Computed properties of Cs2RbCrF6 (Fm-3m)

Cs2RbCrF6 was modelled from Rb3CrF6 (Fm-3m) by replacing 66.7% of the Rb by Cs in an ordered pattern.

The geometry is from HSE06 (our DFT code, 420 eV cutoff) under symmetry constraints. Single-point runs followed with LDA+U (VASP; U = 3 eV on Cr d). Values from r2SCAN (our DFT code) follow a separate relaxation.

Computing times, on virtual CPUs of a shared AMD EPYC server
Method | k-points | One run
HSE06 (our DFT code) | 5×5×5 | 38 s on 6 CPUs
r2SCAN (our DFT code) | 5×5×5 | 34 s on 1 CPU
LDA+U (VASP) | 5×5×5 | not given
r2SCAN+rVV10 (our DFT code) | 5×5×5 | 23 s on 1 CPU
DD-RSH-CAM (our DFT code) | 3×3×3 | 38 s on 2 CPUs
PBEsol+DMFT (w2dynamics) | 8×8×8 | not given
One run is the wall time to compute the 10-atom cell from scratch, at fixed geometry with those k-points, plus any analysis of its bands, orbitals and charges, which differs between methods. One run of DD-RSH-CAM (our DFT code) leaves out the run for its permittivity. DMFT's k-points and times are for primitive cells, which can have fewer atoms, and one run covers its bands and all the iterations of its loop.

Bulk Cs2RbCrF6 was computed with parallel spins. At its relaxed geometry under PBEsol, the lower of two antiparallel starts ends within 15 meV per magnetic atom, so the true order is left open.

The crystal is cubic (Fm-3m). Its primitive cell in extended XYZ format, in Å:
10
Lattice="0 4.6239 4.6239 4.6239 0 4.6239 4.6239 4.6239 0" pbc="T T T"
F 2.705 4.624 4.624
F 6.543 4.624 4.624
F 4.624 2.705 4.624
F 4.624 6.543 4.624
F 4.624 4.624 2.705
F 4.624 4.624 6.543
Cr 4.624 4.624 4.624
Rb 0 0 0
Cs 2.312 2.312 2.312
Cs 6.936 6.936 6.936

Property | HSE06 | r2SCAN | LDA+U
Band gap (eV) | 5.96 | 3.71 | 3.62
Formation energy (eV/atom) | −3.027 | −3.151 | n/a
Spin moment per atom (μB) | 0.30 | 0.30 | 0.30
Volume per atom (Å³) | 19.77 | 19.28 | n/a

The hybrid DD-RSH-CAM in our DFT code disagrees on the band gap, giving 11.47 eV. TASK in the program GPAW has no result, as it didn't converge within the allowed steps. Dynamical mean-field theory (PBEsol+DMFT in w2dynamics; U = 5.7 eV and J = 0.7 eV on Cr d; a static U of 12 eV on F p) describes the paramagnet at 600 K. Such results depend on U and J. The paramagnet is an insulator, but the Monte Carlo doesn't settle the size of its gap. It has unscreened d moments of up to 2.9 μB.

At 0 K, PBEsol in our DFT code finds no imaginary vibration at the zone centre, though the machine-learned potential PET-OMat-S finds a vibration that is very soft or unstable.